Cs2BaIrO4 (I-4m2)

This crystal was modelled from K2BaIrO4 (I-4m2) by replacing K by Cs.

We optimised the atoms and lattice with plane-wave HSE06 in VASP, keeping the symmetry. We then ran the hybrid r2SCAN0 (VASP) on the result. For comparison we relaxed it with r2SCAN (VASP) and the machine-learned potential SevenNet-0.

Computing times, on virtual CPUs of a shared Intel Xeon server
Method | k-points | One run
HSE06 (VASP) | 2×2×2 | 32 min on 16 CPUs
r2SCAN (VASP) | 4×4×4 | 4.6 min on 12 CPUs
r2SCAN0 (VASP) | 2×2×2 | 16 min on 16 CPUs
SevenNet-0 | n/a | under 1 s on 1 CPU
One run is the wall time to compute the 16-atom cell from scratch, at fixed geometry with those k-points, plus any analysis of its bands, orbitals and charges, which differs between methods. Semilocal runs correct the energies, forces and stresses of HSE06 (VASP) for a coarse k-mesh, and a single run's time leaves them out.

A machine-learned potential finds that this structure, once disturbed, distorts and gains at least 48 meV per atom. Spin-orbit coupling is left out of the properties listed below, though the crystal holds Ir. r2SCAN0 is a global hybrid on r2SCAN. r2SCAN0 typically makes a semiconductor's gap 0.7 eV too wide. The HSE06 k-mesh is coarse, which can put its gap about 0.1 eV off. Bulk Cs2BaIrO4 was computed with one antiparallel order, which can lower its symmetry. At its relaxed geometry under PBEsol, the parallel order ends about 400 meV per magnetic atom lower, so the moment, gap and stability given are not the ground state's.

data_Cs2BaIrO4
_symmetry_space_group_name_H-M 'I-4m2'
_symmetry_Int_Tables_number 119
_cell_length_a 6.699
_cell_length_b 6.699
_cell_length_c 7.44
_cell_angle_alpha 90
_cell_angle_beta 90
_cell_angle_gamma 90
loop_
_atom_site_label
_atom_site_fract_x
_atom_site_fract_y
_atom_site_fract_z
O1 0.2988 0.2012 0.25
Cs1 0 0 0
Cs2 0 0.5 0.25
Ba1 0 0 0.5
Ir1 0.5 0 0.25

Property | HSE06 | r2SCAN | SevenNet-0 | r2SCAN0
Band gap (eV) | 2.31 | 1.03 | n/a | 3.51
Formation energy (eV/atom) | −1.463 | −1.652 | −1.470 | n/a
Volume per atom (Å³) | 20.87 | 20.83 | 21.65 | n/a
Harmonic-mean electron mass (m_e) | n/a | 1.734 | n/a | n/a

In HSE06 the gap is indirect; the valence edge is mainly Ir d and O p; the conduction edge is mainly Ir d and O p.

At 0 K, SevenNet-0 finds it unstable, with imaginary vibration at the zone centre (down to 135i cm⁻¹).